Relaxed structures: Hf3Ni2Si3

Biaxial strain was applied to Hf3Ni2Si3 in the (001) plane. Positive strain is tensile. The atoms and the rest of the lattice relaxed, so that the only stress is the imposed one.

Hf3Ni2Si3 (Cmcm), -1% biaxial strain in the (001) plane, relaxed in PBEsol (VASP):
{"group": "Cmcm", "cell": {"a": 3.773, "b": 9.638, "c": 12.899}, "sites": [["Hf", "4c", 0, 0.1337, 0.75], ["Hf", "8f", 0, 0.4265, 0.6177], ["Ni", "8f", 0, 0.2814, 0.0913], ["Si", "4c", 0, 0.1589, 0.25], ["Si", "8f", 0, 0.1134, 0.5403]]}

Hf3Ni2Si3 (Cmcm), -2% biaxial strain in the (001) plane, relaxed in PBEsol (VASP):
{"group": "Cmcm", "cell": {"a": 3.735, "b": 9.541, "c": 12.997}, "sites": [["Hf", "4c", 0, 0.1334, 0.75], ["Hf", "8f", 0, 0.4264, 0.6175], ["Ni", "8f", 0, 0.2814, 0.0933], ["Si", "4c", 0, 0.1578, 0.25], ["Si", "8f", 0, 0.1147, 0.5397]]}

Hf3Ni2Si3 (Cmcm), -3% biaxial strain in the (001) plane, relaxed in PBEsol (VASP):
{"group": "Cmcm", "cell": {"a": 3.697, "b": 9.444, "c": 13.113}, "sites": [["Hf", "4c", 0, 0.1332, 0.75], ["Hf", "8f", 0, 0.4264, 0.6174], ["Ni", "8f", 0, 0.2816, 0.0958], ["Si", "4c", 0, 0.1565, 0.25], ["Si", "8f", 0, 0.1164, 0.5388]]}

Hf3Ni2Si3 (Cmcm), -3% biaxial strain in the (001) plane, other dimensions held, relaxed in PBEsol (VASP):
{"group": "Cmcm", "cell": {"a": 3.697, "b": 9.444, "c": 12.81}, "sites": [["Hf", "4c", 0, 0.1336, 0.75], ["Hf", "8f", 0, 0.4268, 0.6177], ["Ni", "8f", 0, 0.2812, 0.0928], ["Si", "4c", 0, 0.1577, 0.25], ["Si", "8f", 0, 0.1141, 0.5397]]}
